Relaxed structures: Li2F

In Li2F, one F atom in 9 was replaced by B, C or O. All runs used one cell of 27 atoms, in which the atoms and the lattice relaxed.

Li2F (P-3m1), relaxed in PBE+D3(BJ) (CP2K):
{"group": "P-3m1", "cell": {"a": 2.846, "c": 4.998}, "sites": [["F", "1a", 0, 0, 0], ["Li", "2d", "1/3", "2/3", 0.7637]]}

B substituting for F in Li2F (P-3m1), 1 in 9, relaxed in PBE (VASP):
27
Lattice="0.0051 5.0468 5.0582 -4.3732 2.519 -5.0582 -4.3684 -2.5221 5.0523" pbc="T T T"
B -4.367 2.523 -2.964
Li -5.77 1.713 -1.37
Li -2.976 1.715 -1.362
Li -4.371 4.131 -1.362
F -4.37 2.521 0.142
Li -4.371 0.845 1.034
Li -7.15 0.916 1.022
Li -1.59 0.911 1.031
Li -5.822 3.358 1.034
Li -2.921 3.358 1.038
Li -4.374 5.734 1.031
Li -5.839 1.673 3.828
Li -2.9 1.674 3.829
Li -4.369 4.218 3.829
Li -4.37 -0.798 3.905
Li -7.244 4.18 3.905
Li -1.496 4.18 3.906
F -5.857 0.032 4.94
F -2.88 0.034 4.938
F -7.269 2.478 4.94
F -1.471 2.48 4.944
F -5.779 5.055 4.938
F -2.956 5.052 4.944
F -4.37 2.521 5.024
Li -4.371 0.759 6.185
Li -5.896 3.401 6.185
Li -2.855 3.395 6.183

B substituting for F in Li2F (P-3m1), 1 in 9, relaxed in PBE+D3(BJ) (CP2K):
27
Lattice="0.0009 4.9714 4.9864 -4.3058 2.485 -4.9864 -4.3056 -2.4858 4.9856" pbc="T T T"
B -4.307 2.485 -2.93
Li -5.688 1.687 -1.338
Li -2.928 1.687 -1.337
Li -4.307 4.077 -1.337
F -4.306 2.485 0.125
Li -7.043 0.904 1.021
Li -1.572 0.904 1.023
Li -4.308 5.644 1.023
Li -4.308 0.829 1.059
Li -5.741 3.311 1.059
Li -2.873 3.312 1.06
Li -5.752 1.65 3.735
Li -2.862 1.65 3.737
Li -4.308 4.153 3.737
Li -4.308 -0.804 3.832
Li -7.155 4.128 3.832
Li -1.461 4.127 3.834
F -5.773 0.029 4.868
F -2.839 0.028 4.867
F -7.167 2.442 4.868
F -1.451 2.44 4.873
F -5.7 4.984 4.867
F -2.917 4.98 4.873
F -4.308 2.484 4.961
Li -4.308 0.76 6.127
Li -5.801 3.346 6.127
Li -2.816 3.345 6.128

C substituting for F in Li2F (P-3m1), 1 in 9, relaxed in PBE (VASP):
{"group": "R-3m", "cell": {"a": 8.972, "c": 15.127}, "sites": [["C", "3a", 0, 0, 0], ["F", "6c", 0, 0, 0.3293], ["F", "18f", 0, 0.3523, 0], ["Li", "18h", 0.0967, 0.5483, 0.4035], ["Li", "18h", 0.109, 0.2181, 0.0712], ["Li", "18h", 0.1108, 0.2215, 0.4066]]}

C substituting for F in Li2F (P-3m1), 1 in 9, relaxed in PBE+D3(BJ) (CP2K):
{"group": "R-3m", "cell": {"a": 8.846, "c": 14.751}, "sites": [["C", "3a", 0, 0, 0], ["F", "6c", 0, 0, 0.3267], ["F", "18f", 0, 0.3516, 0], ["Li", "18h", 0.1003, 0.5501, 0.4085], ["Li", "18h", 0.11, 0.22, 0.4092], ["Li", "18h", 0.1106, 0.5553, 0.7379]]}

O substituting for F in Li2F (P-3m1), 1 in 9, relaxed in PBE (VASP):
{"group": "R-3m", "cell": {"a": 8.699, "c": 15.219}, "sites": [["F", "6c", 0, 0, 0.3332], ["F", "18f", 0, 0.3401, 0], ["Li", "18h", 0.1028, 0.2056, 0.0709], ["Li", "18h", 0.1079, 0.5539, 0.4065], ["Li", "18h", 0.1095, 0.5547, 0.0768], ["O", "3a", 0, 0, 0]]}

O substituting for F in Li2F (P-3m1), 1 in 9, relaxed in PBE+D3(BJ) (CP2K):
{"group": "R-3m", "cell": {"a": 8.58, "c": 14.981}, "sites": [["F", "6c", 0, 0, 0.3332], ["F", "18f", 0, 0.34, 0], ["Li", "18h", 0.1039, 0.2079, 0.0724], ["Li", "18h", 0.1076, 0.5538, 0.4088], ["Li", "18h", 0.11, 0.555, 0.0786], ["O", "3a", 0, 0, 0]]}
